Relaxed structures: Al2O3

In Al2O3, one Al atom in 14 (5-fold site) was replaced by Zn or Ge. All runs used one cell of 35 atoms, in which the atoms and the lattice relaxed.

Zn substituting for Al (5-fold site) in Al2O3 (R3m), 1 in 14, spin-polarized, relaxed in PBE (VASP):
{"group": "R3", "cell": {"a": 8.07, "c": 17.664}, "sites": [["Al", "3a", 0, 0, 0.7638], ["Al", "9b", 0.0463, 0.2369, 0.9302], ["Al", "9b", 0.048, 0.24, 0.4315], ["Al", "9b", 0.1412, 0.7148, 0.7637], ["Al", "9b", 0.1413, 0.7104, 0.2645], ["O", "3a", 0, 0, 0.1474], ["O", "3a", 0, 0, 0.3845], ["O", "3a", 0, 0, 0.599], ["O", "9b", 0.0466, 0.2368, 0.8197], ["O", "9b", 0.0484, 0.2395, 0.0453], ["O", "9b", 0.0522, 0.2548, 0.2671], ["O", "9b", 0.1387, 0.7118, 0.1537], ["O", "9b", 0.1417, 0.711, 0.3784], ["O", "9b", 0.1434, 0.7124, 0.6], ["Zn", "3a", 0, 0, 0.2644]]}

Ge substituting for Al (5-fold site) in Al2O3 (R3m), 1 in 14, spin-polarized, relaxed in PBE (VASP):
{"group": "R3", "cell": {"a": 8.107, "c": 17.609}, "sites": [["Al", "3a", 0, 0, 0.3355], ["Al", "9b", 0.0442, 0.2344, 0.5027], ["Al", "9b", 0.0482, 0.2406, 0.0037], ["Al", "9b", 0.1406, 0.715, 0.3345], ["Al", "9b", 0.141, 0.7077, 0.8356], ["Ge", "3a", 0, 0, 0.8352], ["O", "3a", 0, 0, 0.1703], ["O", "3a", 0, 0, 0.7212], ["O", "3a", 0, 0, 0.9535], ["O", "9b", 0.0461, 0.2364, 0.3915], ["O", "9b", 0.0478, 0.2394, 0.6166], ["O", "9b", 0.0528, 0.2548, 0.8377], ["O", "9b", 0.1388, 0.7109, 0.725], ["O", "9b", 0.1421, 0.7115, 0.9494], ["O", "9b", 0.1423, 0.7107, 0.1717]]}
